Relaxed structures: BaSrO2

The amount of La in strained BaSrO2 was varied, by putting it in place of one Sr atom in cells of 36 and 16 atoms. In each cell the atoms and the lattice normal to the strained plane relaxed.

BaSrO2 (C2/m), under -3.6% of biaxial strain in the (11-20) plane ({110} on the underlying cubic axes), relaxed in PBEsol (VASP):
{"group": "C2/m", "cell": {"a": 6.278, "b": 3.853, "c": 6.308, "beta": 109.38}, "sites": [["Ba", "2a", 0, 0, 0], ["O", "4i", 0.2467, 0, 0.735], ["Sr", "2d", 0, 0.5, 0.5]]}

BaSrO2 (C2/m), under -3.6% of biaxial strain in the (11-20) plane ({110} on the underlying cubic axes), relaxed in BLYP (SIESTA):
{"group": "C2/m", "cell": {"a": 6.278, "b": 4.048, "c": 6.308, "beta": 109.38}, "sites": [["Ba", "2a", 0, 0, 0], ["O", "4i", 0.248, 0, 0.7345], ["Sr", "2d", 0, 0.5, 0.5]]}

La substituting for Sr in BaSrO2 (C2/m), under -3.6% of biaxial strain in the (11-20) plane ({110} on the underlying cubic axes), 11.1% La, relaxed in PBEsol (VASP):
{"group": "C2/m", "cell": {"a": 12.084, "b": 11.516, "c": 10.271, "beta": 115.43}, "sites": [["Ba", "2a", 0, 0, 0], ["Ba", "4g", 0, 0.3339, 0], ["Ba", "4i", 0.1628, 0.5, 0.3312], ["Ba", "8j", 0.1698, 0.1685, 0.3332], ["La", "2c", 0, 0, 0.5], ["O", "4i", 0.0034, 0, 0.7384], ["O", "4i", 0.1598, 0.5, 0.5856], ["O", "4i", 0.175, 0.5, 0.0813], ["O", "8j", 0.0067, 0.3318, 0.747], ["O", "8j", 0.1525, 0.1587, 0.5821], ["O", "8j", 0.1731, 0.1661, 0.0813], ["Sr", "4h", 0, 0.3337, 0.5], ["Sr", "4i", 0.1667, 0.5, 0.8336], ["Sr", "8j", 0.1668, 0.1671, 0.8349]]}

La substituting for Sr in BaSrO2 (C2/m), under -3.6% of biaxial strain in the (11-20) plane ({110} on the underlying cubic axes), 11.1% La, relaxed in BLYP (SIESTA):
{"group": "C2/m", "cell": {"a": 12.084, "b": 12.112, "c": 10.271, "beta": 115.43}, "sites": [["Ba", "2a", 0, 0, 0], ["Ba", "4g", 0, 0.3337, 0], ["Ba", "4i", 0.162, 0.5, 0.331], ["Ba", "8j", 0.17, 0.1684, 0.3334], ["La", "2c", 0, 0, 0.5], ["O", "4i", 0.0036, 0, 0.739], ["O", "4i", 0.1593, 0.5, 0.5867], ["O", "4i", 0.1742, 0.5, 0.08], ["O", "8j", 0.0065, 0.3312, 0.746], ["O", "8j", 0.1539, 0.1587, 0.5837], ["O", "8j", 0.173, 0.166, 0.0802], ["Sr", "4h", 0, 0.3336, 0.5], ["Sr", "4i", 0.167, 0.5, 0.8339], ["Sr", "8j", 0.1671, 0.1674, 0.835]]}

La substituting for Sr in BaSrO2 (C2/m), under -3.6% of biaxial strain in the (11-20) plane ({110} on the underlying cubic axes), 25% La, relaxed in PBEsol (VASP):
16
Lattice="-4.2266 -5.9215 0 -2.0812 5.9235 3.8193 -2.0812 5.9235 -3.8193" pbc="T T T"
Sr -3.154 0.001 -1.91
O -5.148 1.512 -1.91
Ba -1.041 2.962 -1.91
O -3.298 4.448 -1.91
O -6.151 4.522 -0.058
O -4.319 7.327 -0.058
Sr -2.113 -2.961 0
Ba 0 0 0
Sr -4.195 2.963 0
Ba -2.081 5.923 0
O -4.07 -1.401 0.058
O -2.238 1.403 0.058
La -3.154 0.001 1.91
O -5.091 1.478 1.91
Ba -1.041 2.962 1.91
O -3.241 4.413 1.91

La substituting for Sr in BaSrO2 (C2/m), under -3.6% of biaxial strain in the (11-20) plane ({110} on the underlying cubic axes), 25% La, relaxed in BLYP (SIESTA):
16
Lattice="-4.2266 -5.9215 0 -2.0812 5.9235 4.0202 -2.0812 5.9235 -4.0202" pbc="T T T"
Sr -3.154 0.001 -2.01
O -5.14 1.506 -2.01
Ba -1.041 2.962 -2.01
O -3.294 4.445 -2.01
O -6.15 4.511 -0.057
O -4.32 7.338 -0.057
Sr -2.113 -2.961 0
Ba 0 0 0
Sr -4.195 2.963 0
Ba -2.081 5.923 0
O -4.069 -1.413 0.057
O -2.239 1.415 0.057
La -3.154 0.001 2.01
O -5.095 1.48 2.01
Ba -1.041 2.962 2.01
O -3.249 4.419 2.01
